Relaxed structures: Fe

Films of Fe with (10-10) faces were cut to different thicknesses. Each has the bulk's composition, and bare surfaces. The in-plane lattice was held at the bulk's, and all atoms relaxed.

The (10-10) surface of Fe (P63/mmc), 4.3 Å film, relaxed in PBE (VASP) (doubtful):
4
Lattice="2.4579 0 0 0 3.8857 0 0 0 15.8381" pbc="T T F"
Fe 1.229 2.914 6.644
Fe 0 0.971 7.195
Fe 0 2.914 8.643
Fe 1.229 0.971 9.194

The (10-10) surface of Fe (P63/mmc), 8.5 Å film, relaxed in PBE (VASP) (doubtful):
8
Lattice="2.4579 0 0 0 3.8857 0 0 0 20.0953" pbc="T T F"
Fe 1.229 2.914 6.613
Fe 0 0.971 7.197
Fe 0 2.914 8.621
Fe 1.229 0.971 9.309
Fe 1.229 2.914 10.786
Fe 0 0.971 11.475
Fe 0 2.914 12.898
Fe 1.229 0.971 13.483

The (10-10) surface of Fe (P63/mmc), 12.8 Å film, relaxed in PBE (VASP) (doubtful):
12
Lattice="2.4579 0 0 0 3.8857 0 0 0 24.3526" pbc="T T F"
Fe 1.229 2.914 6.602
Fe 0 0.971 7.199
Fe 0 2.914 8.619
Fe 1.229 0.971 9.321
Fe 1.229 2.914 10.766
Fe 0 0.971 11.466
Fe 0 2.914 12.886
Fe 1.229 0.971 13.587
Fe 1.229 2.914 15.031
Fe 0 0.971 15.734
Fe 0 2.914 17.154
Fe 1.229 0.971 17.75

The (10-10) surface of Fe (P63/mmc), 17.0 Å film, relaxed in PBE (VASP) (doubtful):
16
Lattice="2.4579 0 0 0 3.8857 0 0 0 28.6098" pbc="T T F"
Fe 1.229 2.914 6.601
Fe 0 0.971 7.203
Fe 0 2.914 8.621
Fe 1.229 0.971 9.322
Fe 1.229 2.914 10.763
Fe 0 0.971 11.468
Fe 0 2.914 12.887
Fe 1.229 0.971 13.596
Fe 1.229 2.914 15.014
Fe 0 0.971 15.722
Fe 0 2.914 17.142
Fe 1.229 0.971 17.847
Fe 1.229 2.914 19.288
Fe 0 0.971 19.989
Fe 0 2.914 21.407
Fe 1.229 0.971 22.009
